Relaxed structures: SnGe2Se3

Films of SnGe2Se3 with (11-20) faces were cut to different thicknesses. Each has the bulk's composition, and bare surfaces. Indices refer to the conventional cell of the ordered crystal (P3m1). On the cubic axes of the simpler crystal in which Ge and Sn aren't told apart, (11-20) is of the type {110}. The in-plane lattice was held at the bulk's, and all atoms relaxed.

The (11-20) surface of SnGe2Se3 (P3m1), 4.0 Å film, relaxed in PBEsol (GPAW):
12
Lattice="10.0101 0 0 0 6.9373 0 0 0 15.0024" pbc="T T F"
Sn 3.285 5.743 6.382
Ge 6.753 1.255 6.639
Ge 9.924 3.476 6.648
Se 8.445 5.673 6.671
Se 1.66 1.035 6.783
Se 5.18 3.339 6.887
Se 5.18 6.808 8.115
Se 1.66 4.504 8.219
Se 8.445 2.204 8.332
Ge 9.924 0.007 8.355
Ge 6.753 4.723 8.363
Sn 3.285 2.274 8.621

The (11-20) surface of SnGe2Se3 (P3m1), 6.0 Å film, relaxed in PBEsol (GPAW):
18
Lattice="10.0101 0 0 0 6.9373 0 0 0 17.0047" pbc="T T F"
Sn 3.202 5.848 6.47
Se 1.708 0.984 6.567
Se 5.322 3.245 6.572
Ge 6.618 1.295 6.729
Ge 9.842 3.676 6.662
Se 8.486 5.599 6.652
Sn 3.358 2.222 8.502
Se 8.437 2.252 8.502
Ge 6.804 4.519 8.502
Se 1.621 4.564 8.502
Se 5.077 6.765 8.502
Ge 0.073 6.884 8.502
Ge 6.618 1.295 10.276
Ge 9.842 3.676 10.343
Se 1.708 0.984 10.438
Se 5.322 3.245 10.433
Se 8.486 5.599 10.353
Sn 3.202 5.848 10.535

The (11-20) surface of SnGe2Se3 (P3m1), 8.0 Å film, relaxed in PBEsol (GPAW):
24
Lattice="10.0101 0 0 0 6.9373 0 0 0 19.0071" pbc="T T F"
Se 1.637 1.04 6.53
Sn 3.267 5.793 6.477
Se 5.253 3.341 6.551
Se 8.438 5.656 6.575
Ge 6.721 1.257 6.7
Ge 9.87 3.529 6.704
Ge 9.972 0.003 8.232
Ge 6.748 4.62 8.232
Sn 3.342 2.27 8.332
Se 1.614 4.521 8.343
Se 5.196 6.801 8.281
Se 8.435 2.21 8.418
Se 8.435 5.678 10.589
Se 1.614 1.052 10.664
Se 5.196 3.332 10.727
Sn 3.342 5.739 10.676
Ge 6.748 1.151 10.775
Ge 9.972 3.471 10.775
Ge 9.87 0.061 12.303
Ge 6.721 4.726 12.307
Se 8.438 2.187 12.432
Sn 3.267 2.325 12.53
Se 1.637 4.509 12.477
Se 5.253 6.809 12.456
